Relaxed structures: Mn5B2

In Mn5B2, every Mn atom was replaced by Fe or Co. Each began in the structure of Mn5B2, and the atoms and the lattice relaxed within its symmetry.

Mn5B2 (C2/c), spin-polarized, relaxed in PBEsol:
{"group": "C2/c", "cell": {"a": 11.224, "b": 4.372, "c": 5.226, "beta": 97.17}, "sites": [["B", "8f", 0.1081, 0.1833, 0.582], ["Mn", "4e", 0, 0.1139, 0.25], ["Mn", "8f", 0.0935, 0.382, 0.9328], ["Mn", "8f", 0.2215, 0.1072, 0.3075]]}

Mn5B2 (C2/c), spin-polarized, relaxed in HSE06 (doubtful):
{"group": "C2/c", "cell": {"a": 12.346, "b": 4.905, "c": 5.793, "beta": 97.04}, "sites": [["B", "8f", 0.1065, 0.1904, 0.5826], ["Mn", "4e", 0, 0.0937, 0.25], ["Mn", "8f", 0.0926, 0.398, 0.9165], ["Mn", "8f", 0.2175, 0.0747, 0.323]]}

Mn5B2 (C2/c), spin-polarized, relaxed in HSE12s (doubtful):
{"group": "C2/c", "cell": {"a": 12.537, "b": 5.039, "c": 6.002, "beta": 96.96}, "sites": [["B", "8f", 0.1073, 0.1926, 0.5825], ["Mn", "4e", 0, 0.0902, 0.25], ["Mn", "8f", 0.0929, 0.3932, 0.9152], ["Mn", "8f", 0.2167, 0.0774, 0.3215]]}

Fe5B2 (C2/c), spin-polarized, relaxed in r2SCAN (doubtful):
{"group": "C2/c", "cell": {"a": 11.484, "b": 4.465, "c": 5.354, "beta": 97.29}, "sites": [["B", "8f", 0.1086, 0.1835, 0.5771], ["Fe", "4e", 0, 0.0911, 0.25], ["Fe", "8f", 0.0914, 0.3806, 0.9324], ["Fe", "8f", 0.221, 0.1056, 0.3091]]}

Co5B2 (C2/c), spin-polarized, relaxed in r2SCAN (doubtful):
{"group": "C2/c", "cell": {"a": 11.294, "b": 4.427, "c": 5.13, "beta": 97.64}, "sites": [["B", "8f", 0.1098, 0.1916, 0.5803], ["Co", "4e", 0, 0.0936, 0.25], ["Co", "8f", 0.0946, 0.3898, 0.9274], ["Co", "8f", 0.2194, 0.0988, 0.3053]]}

Co5B2 (C2/c), spin-polarized, relaxed in HSE06 (doubtful):
{"group": "C2/c", "cell": {"a": 11.501, "b": 4.561, "c": 5.323, "beta": 97.4}, "sites": [["B", "8f", 0.1101, 0.1836, 0.5747], ["Co", "4e", 0, 0.088, 0.25], ["Co", "8f", 0.0905, 0.3993, 0.9153], ["Co", "8f", 0.2201, 0.1021, 0.3085]]}
